Relaxed structures: Ga2O3

A uniaxial stress strained Ga2O3 along [1-100]. Positive strain is tensile. The atoms and the rest of the lattice relaxed, so that the only stress is the imposed one.

Ga2O3 (R-3c), -1.5% uniaxial strain along [1-100], relaxed in PBEsol (VASP):
{"group": "C2/c", "cell": {"a": 8.541, "b": 5.035, "c": 5.338, "beta": 122.48}, "sites": [["Ga", "8f", 0.1045, 0.2509, 0.0667], ["O", "4e", 0, 0.0527, 0.25], ["O", "8f", 0.1514, 0.4014, 0.7492]]}

Ga2O3 (R-3c), -0.75% uniaxial strain along [1-100], relaxed in PBEsol (VASP):
{"group": "C2/c", "cell": {"a": 8.606, "b": 5.02, "c": 5.337, "beta": 122.64}, "sites": [["Ga", "8f", 0.1052, 0.2505, 0.0672], ["O", "4e", 0, 0.0528, 0.25], ["O", "8f", 0.1514, 0.4013, 0.7496]]}

Ga2O3 (R-3c), +0.75% uniaxial strain along [1-100], relaxed in PBEsol (VASP):
{"group": "C2/c", "cell": {"a": 8.736, "b": 4.991, "c": 5.337, "beta": 122.94}, "sites": [["Ga", "8f", 0.1066, 0.2495, 0.0681], ["O", "4e", 0, 0.0528, 0.25], ["O", "8f", 0.1515, 0.4015, 0.7504]]}

Ga2O3 (R-3c), +1.5% uniaxial strain along [1-100], relaxed in PBEsol (VASP):
{"group": "C2/c", "cell": {"a": 8.801, "b": 4.975, "c": 5.337, "beta": 123.08}, "sites": [["Ga", "8f", 0.1073, 0.249, 0.0685], ["O", "4e", 0, 0.0528, 0.25], ["O", "8f", 0.1516, 0.4017, 0.7509]]}

Ga2O3 (R-3c), +1.5% uniaxial strain along [1-100], other dimensions held, relaxed in PBEsol (VASP):
{"group": "C2/c", "cell": {"a": 8.801, "b": 5.006, "c": 5.36, "beta": 123.19}, "sites": [["Ga", "8f", 0.1068, 0.2493, 0.0685], ["O", "4e", 0, 0.0526, 0.25], ["O", "8f", 0.1515, 0.4017, 0.7505]]}
